Crystal record: AuCuSnBi (Pmm2)

The starting structure is that of SnCu (P6_3/mmc), with 1/2 of the Cu replaced by Au and 1/2 of the Sn replaced by Bi in one ordered arrangement.

Structure relaxed by PBE in the program VASP. Relaxed separately: the machine-learned potential PET-OMat-S.

Computing times, on virtual CPUs of a shared server
Method | k-points | One run
PBE (VASP) | 8×7×5 | 3.7 min on 2 CPUs
LAK (VASP) | 8×7×5 | 4.5 min on 16 CPUs
PET-OMat-S | n/a | under 1 s on 1 CPU
One run is the wall time to compute the 8-atom cell from scratch, at fixed geometry with those k-points, plus any analysis of its bands, orbitals and charges, which differs between methods.

The density of states is a broadened average over interpolated bands, and can be 20% or more from the value at the Fermi level itself.

Formation energy (eV/atom): PBE gives −0.023, PET-OMat-S gives −0.013
Bulk modulus (GPa): PET-OMat-S gives 71
Density of states within 0.4 eV of E_F (states/eV per atom): PBE gives 0.41

At 0 K, local-orbital vdW-DF in the program SIESTA finds no imaginary vibration at the zone centre, though PET-OMat-S finds a vibration that is very soft or unstable.

data_AuCuSnBi
_symmetry_space_group_name_H-M 'Pmm2'
_symmetry_Int_Tables_number 25
_cell_length_a 4.35
_cell_length_b 5.482
_cell_length_c 7.751
_cell_angle_alpha 90
_cell_angle_beta 90
_cell_angle_gamma 90
loop_
_atom_site_label
_atom_site_fract_x
_atom_site_fract_y
_atom_site_fract_z
Cu1 0 0.2658 0.9981
Sn1 0 0.5 0.684
Sn2 0.5 0.5 0.1557
Au1 0.5 0.2522 0.5024
Bi1 0.5 0 0.853
Bi2 0 0 0.3062